Relaxed structures: Ba4PbTi5O15

In Ba4PbTi5O15, every Ti atom was replaced by Zr or Hf. Each began in the structure of Ba4PbTi5O15, and the atoms and the lattice relaxed within its symmetry.

Ba4PbZr5O15 (P4/mmm), unstable to distortion according to a learned potential, relaxed in PBE (VASP):
{"group": "P4/mmm", "cell": {"a": 4.221, "c": 21.096}, "sites": [["Ba", "2g", 0, 0, 0.199], ["Ba", "2g", 0, 0, 0.3997], ["O", "1c", 0.5, 0.5, 0], ["O", "2e", 0, 0.5, 0.5], ["O", "2h", 0.5, 0.5, 0.1991], ["O", "2h", 0.5, 0.5, 0.3997], ["O", "4i", 0, 0.5, 0.0993], ["O", "4i", 0, 0.5, 0.2994], ["Pb", "1a", 0, 0, 0], ["Zr", "1d", 0.5, 0.5, 0.5], ["Zr", "2h", 0.5, 0.5, 0.0986], ["Zr", "2h", 0.5, 0.5, 0.2994]]}

Ba4PbHf5O15 (P4/mmm), relaxed in r2SCAN (VASP):
{"group": "P4/mmm", "cell": {"a": 4.155, "c": 20.768}, "sites": [["Ba", "2g", 0, 0, 0.1989], ["Ba", "2g", 0, 0, 0.3997], ["Hf", "1d", 0.5, 0.5, 0.5], ["Hf", "2h", 0.5, 0.5, 0.0984], ["Hf", "2h", 0.5, 0.5, 0.2993], ["O", "1c", 0.5, 0.5, 0], ["O", "2e", 0, 0.5, 0.5], ["O", "2h", 0.5, 0.5, 0.199], ["O", "2h", 0.5, 0.5, 0.3997], ["O", "4i", 0, 0.5, 0.0987], ["O", "4i", 0, 0.5, 0.2993], ["Pb", "1a", 0, 0, 0]]}

Ba4PbHf5O15 (P4/mmm), held on the lattice of Ba4PbTi5O15, relaxed in r2SCAN (VASP):
{"group": "P4/mmm", "cell": {"a": 3.987, "c": 19.921}, "sites": [["Ba", "2g", 0, 0, 0.1989], ["Ba", "2g", 0, 0, 0.3997], ["Hf", "1d", 0.5, 0.5, 0.5], ["Hf", "2h", 0.5, 0.5, 0.0987], ["Hf", "2h", 0.5, 0.5, 0.2994], ["O", "1c", 0.5, 0.5, 0], ["O", "2e", 0, 0.5, 0.5], ["O", "2h", 0.5, 0.5, 0.1991], ["O", "2h", 0.5, 0.5, 0.3997], ["O", "4i", 0, 0.5, 0.0987], ["O", "4i", 0, 0.5, 0.2993], ["Pb", "1a", 0, 0, 0]]}

Ba4PbHf5O15 (P4/mmm), held on the lattice of Ba4PbTi5O15, relaxed in PBE (VASP):
{"group": "P4/mmm", "cell": {"a": 4.012, "c": 20.043}, "sites": [["Ba", "2g", 0, 0, 0.1991], ["Ba", "2g", 0, 0, 0.3997], ["Hf", "1d", 0.5, 0.5, 0.5], ["Hf", "2h", 0.5, 0.5, 0.0988], ["Hf", "2h", 0.5, 0.5, 0.2995], ["O", "1c", 0.5, 0.5, 0], ["O", "2e", 0, 0.5, 0.5], ["O", "2h", 0.5, 0.5, 0.1992], ["O", "2h", 0.5, 0.5, 0.3997], ["O", "4i", 0, 0.5, 0.0993], ["O", "4i", 0, 0.5, 0.2994], ["Pb", "1a", 0, 0, 0]]}
